Trigonal GePbC2 from first principles

This crystal was derived from GeSiC2 (P-6m2; itself made from C by substitution) by replacing Si by Pb.

Method
Structure relaxed by rev-vdW-DF2 in the program VASP. Relaxed separately: LDA (Quantum ESPRESSO).

Computing times, on virtual CPUs of a shared server
Method | k-points | One run
rev-vdW-DF2 (VASP) | 12×12×5 | not given
LDA (Quantum ESPRESSO) | 12×12×5 | 79 s on 2 CPUs
r2SCAN (GPAW) | 12×12×5 | not given
One run is the wall time to compute the 4-atom cell from scratch, at fixed geometry with those k-points, plus any analysis of its bands, orbitals and charges, which differs between methods.

The cell's proportions changed by 23% as it relaxed. A machine-learned potential finds that this structure, once disturbed, distorts and gains at least 228 meV per atom. The density of states is a broadened average over interpolated bands, and can be 20% or more from the value at the Fermi level itself. The formation energy's elemental references include diamond-cubic C. The Fermi velocity is from interpolated bands, which at times puts it 10 to 20% too low.

Properties
Property | rev-vdW-DF2 | LDA
Formation energy (eV/atom) | 1.282 | 1.322
Volume per atom (Å³) | 15.03 | 14.26
Density of states at E_F (states/eV per atom) | 0.27 | 0.24
Highest phonon at Γ (cm⁻¹) | 602 | n/a
Mean Fermi velocity (10⁵ m/s) | 5.3 | 5.3

It has no band gap in rev-vdW-DF2.

Stability
At 0 K, rev-vdW-DF2 finds it unstable against strain. In rev-vdW-DF2 it is unstable against its elements.

Structure
The crystal is trigonal (P3m1). Its primitive cell in fractional coordinates:
a, b, c = 3.442, 3.442, 5.859 Å; α, β, γ = 90°, 90°, 120°
C 0 0 0.3986
C 0.3333 0.6667 0.96
Pb 0.6667 0.3333 0.5756
Ge 0 0 0.0659